Monoclinic Sc6Bi2PS3 from first principles

This crystal was modelled from Sc2AsS (R-3m) by replacing 33.3% of the As by P in an ordered pattern, then replacing As by Bi.

r2SCAN: meta-GGA DFT (our DFT code), gave the structure
HSE06: hybrid DFT (our DFT code), relaxed for itself
PBEsol: plane-wave DFT (our DFT code), relaxed for itself

Computing times, on virtual CPUs of a shared AMD EPYC server
Method | k-points | One run
r2SCAN (our DFT code) | 5×6×6 | 1.7 min on 1 CPU
PBEsol (our DFT code) | 5×6×6 | 56 s on 1 CPU
OFR2 (VASP) | 5×6×6 | not given
r2SCAN+SOC (our DFT code) | 5×6×6 | 2.4 min on 2 CPUs
HSE06 (our DFT code) | 5×6×6 | 80 s on 8 CPUs
One run is the wall time to compute the 12-atom cell from scratch, at fixed geometry with those k-points, plus any analysis of its bands, orbitals and charges, which differs between methods.

The formation energy's elemental references include orthorhombic P and the S8 molecule. HSE06 tends to make a metal's bands too wide and its moments too large, so a GGA is often nearer to measurement. The density of states is a broadened average over interpolated bands, and can be 20% or more from the value at the Fermi level itself.

The crystal is monoclinic (C2/m). Its primitive cell in POSCAR format:
Sc6Bi2PS3
1.0
-1.9597 -1.1314 -6.3327
-5.8607 3.3687 -0.0011
5.8737 3.3912 0.0022
S Sc P Bi
3 6 1 2
Direct
0.5 0.342 0.171
0.5 0.658 0.829
0.5 0 0.5
0.2646 0 0.786
0.2686 0.3039 0.3932
0.2686 0.6961 0.0893
0.7314 0.6961 0.6068
0.7354 0 0.214
0.7314 0.3039 0.9107
0 0 0
0 0.3335 0.6667
0 0.6665 0.3333

At 0 K, r2SCAN finds no imaginary vibration at the zone centre.

Property | r2SCAN | HSE06 | PBEsol
Formation energy (eV/atom) | −1.568 | −1.513 | −1.444
Volume per atom (Å³) | 20.93 | 20.73 | 20.10
Bulk modulus (GPa) | n/a | n/a | 85
Density of states within 0.4 eV of E_F (states/eV per atom) | 0.42 | 0.34 | 0.44
Shear modulus (GPa) | n/a | n/a | 49
Debye temperature from elasticity (K) | n/a | n/a | 360

It has no band gap in r2SCAN, and the states at the Fermi level are mainly Sc d. It has none in HSE06 either.